Relaxed structures: SnS2

Biaxial strain was applied to SnS2 in the (0001) plane. Positive strain is tensile. The atoms and the rest of the lattice relaxed, so that the only stress is the imposed one.

SnS2 (P-3m1), +0.8% biaxial strain in the (0001) plane, relaxed in PBE+D3(BJ):
{"group": "P-3m1", "cell": {"a": 3.699, "c": 5.762}, "sites": [["S", "2d", "1/3", "2/3", 0.2547], ["Sn", "1a", 0, 0, 0]]}

SnS2 (P-3m1), +1.6% biaxial strain in the (0001) plane, relaxed in PBE+D3(BJ):
{"group": "P-3m1", "cell": {"a": 3.728, "c": 5.716}, "sites": [["S", "2d", "1/3", "2/3", 0.255], ["Sn", "1a", 0, 0, 0]]}

SnS2 (P-3m1), +1.6% biaxial strain in the (0001) plane, other dimensions held, relaxed in PBE+D3(BJ):
{"group": "P-3m1", "cell": {"a": 3.728, "c": 5.806}, "sites": [["S", "2d", "1/3", "2/3", 0.2515], ["Sn", "1a", 0, 0, 0]]}
